Cubic MgCuZn2 from first principles

MgCuZn2 was built from MgAuZn2 (Fm-3m; itself made from AuAgCd2 by substitution) by replacing Au by Cu.

PBEsol: plane-wave DFT (VASP), gave the structure
PET-OMat-S: machine-learned potential, relaxed for itself

Computing times, on virtual CPUs of a shared server
Method | k-points | One run
PBEsol (VASP) | 10×10×10 | 26 s on 1 CPU
PET-OMat-S | n/a | under 1 s on 1 CPU
One run is the wall time to compute the 4-atom cell from scratch, at fixed geometry with those k-points, plus any analysis of its bands, orbitals and charges, which differs between methods.

A machine-learned potential finds that this structure, once disturbed, distorts and gains at least 60 meV per atom. The density of states is a broadened average over interpolated bands, and can be 20% or more from the value at the Fermi level itself. The Fermi velocity is from interpolated bands, which at times puts it 10 to 20% too low.

The crystal is cubic, Fm-3m (No. 225), with a = 6.101 Å. Its sites are Mg 4a (0, 0, 0); Zn 8c (1/4, 1/4, 1/4); Cu 4b (0, 0, 1/2).

Property | PBEsol | PET-OMat-S
Formation energy (eV/atom) | −0.041 | −0.052
Volume per atom (Å³) | 14.19 | 14.83
Density of states at E_F (states/eV per atom) | 0.23 | n/a
Highest phonon at Γ (cm⁻¹) | 284 | 269
Mean Fermi velocity (10⁵ m/s) | 12.4 | n/a

It has no band gap in PBEsol, and the states at the Fermi level are mainly Zn p, Cu d and Zn s.

At 0 K, PBEsol finds no imaginary vibration at the zone centre, though PET-OMat-S finds almost no stiffness against one strain.